Orthorhombic SnSrTi2O6 from first principles

SnSrTi2O6 was built from BaSrTi2O6 (Pmm2; itself made from BaTiO3 by substitution) by rearranging the Sr and Ba atoms into a pattern of space group Amm2, then replacing Ba by Sn.

Quantum ESPRESSO relaxed the cell in PBE, with PseudoDojo 0.4.1 norm-conserving PBE pseudopotentials, cutoffs of 80 Ry for the orbitals and 320 Ry for the density, and Gaussian smearing of 0.02 eV. A copy was also relaxed with the machine-learned potential MACE-MPA-0.

Computing times, on virtual CPUs of a shared server
Method | k-points | One run
PBE (Quantum ESPRESSO) | 7×5×5 | 2.8 min on 6 CPUs
TPSS (VASP) | 7×5×5 | not given
MACE-MPA-0 | n/a | under 1 s on 1 CPU
One run is the wall time to compute the 10-atom cell from scratch, at fixed geometry with those k-points, plus any analysis of its bands, orbitals and charges, which differs between methods.

data_SnSrTi2O6
_symmetry_space_group_name_H-M 'Amm2'
_symmetry_Int_Tables_number 38
_cell_length_a 3.796
_cell_length_b 7.594
_cell_length_c 9.614
_cell_angle_alpha 90
_cell_angle_beta 90
_cell_angle_gamma 90
loop_
_atom_site_label
_atom_site_fract_x
_atom_site_fract_y
_atom_site_fract_z
O1 0 0 0.7406
O2 0 0 0.2781
O3 0.5 0.2621 0.2582
O4 0 0.2908 0.4961
Ti1 0 0.249 0.3182
Sr1 0.5 0 0.087
Sn1 0.5 0 0.6109

Sr has 8 O at 2.58 to 2.64 Å; Ti has 5 O at 1.74 to 2.05 Å; Sn has 4 O at 2.27 to 2.30 Å.

Property | PBE | MACE-MPA-0
Band gap (eV) | 1.86 | n/a
Formation energy (eV/atom) | −2.726 | −2.899
Volume per atom (Å³) | 13.86 | 14.13
Bulk modulus (GPa) | n/a | 70
Harmonic-mean hole mass (m_e) | 1.62 | n/a

In PBE the gap is direct; the valence edge is mainly O p and Sn s; the conduction edge is mainly Ti d.

At 0 K, MACE-MPA-0 finds no imaginary vibration in a supercell of 80 atoms.